Computed properties of Y2IrNi (Amm2)

The starting structure is a calculated one from the Alexandria database (agm003192518).

Structure relaxed by r2SCAN in our DFT code. Also run on that structure: the hybrid HSE06 (our DFT code). Relaxed separately: PBEsol (our DFT code) and the machine-learned potential MACE-MPA-0.

Computing times, on virtual CPUs of a shared AMD EPYC server
Method | k-points | One run
r2SCAN (our DFT code) | 10×11×11 | 1.9 min on 1 CPU
r2SCAN (VASP) | 10×11×11 | not given
PBEsol (our DFT code) | 10×11×11 | 71 s on 1 CPU
r2SCAN+rVV10 (our DFT code) | 10×11×11 | 67 s on 1 CPU
TM (VASP) | 10×11×11 | not given
HSE06 (our DFT code) | 10×10×10 | 2.4 min on 8 CPUs
HSE12 (our DFT code) | 10×10×10 | 2.9 min on 8 CPUs
MACE-MPA-0 | n/a | under 1 s on 1 CPU
One run is the wall time to compute the 4-atom cell from scratch, at fixed geometry with those k-points, plus any analysis of its bands, orbitals and charges, which differs between methods.

The properties listed below are for a state with no moment on Ni. The Fermi velocity is from interpolated bands, which at times puts it 10 to 20% too low. HSE06 tends to make a metal's bands too wide and its moments too large, so a GGA is often nearer to measurement. The density of states is a broadened average over interpolated bands, and can be 20% or more from the value at the Fermi level itself.

Orthorhombic, Amm2 (No. 38), with a = 4.046 Å, b = 3.929 Å, c = 10.489 Å
Ni 2a (0, 0, 0.7153)
Y 2a (0, 0, 0.9997), 2b (1/2, 0, 0.2862)
Ir 2b (1/2, 0, 0.5712)

Property | Method and value
Formation energy (eV/atom) | r2SCAN gives −0.665, PBEsol gives −0.602, MACE-MPA-0 gives −0.642
Volume per atom (Å³) | r2SCAN gives 20.84, PBEsol gives 20.20, MACE-MPA-0 gives 21.33
Bulk modulus (GPa) | PBEsol gives 100, MACE-MPA-0 gives 93
Density of states at E_F (states/eV per atom) | r2SCAN gives 0.61, HSE06 gives 0.50, PBEsol gives 0.67
Shear modulus (GPa) | PBEsol gives 34, MACE-MPA-0 gives 34
Debye temperature from elasticity (K) | PBEsol gives 241, MACE-MPA-0 gives 243
Highest phonon at Γ (cm⁻¹) | PBEsol gives 184, MACE-MPA-0 gives 171
Mean Fermi velocity (10⁵ m/s) | r2SCAN gives 4.0, HSE06 gives 4.7, PBEsol gives 3.8

It has no band gap in r2SCAN. It has none in HSE06 or HSE12 either.

At 0 K, PBEsol finds no imaginary vibration at the zone centre.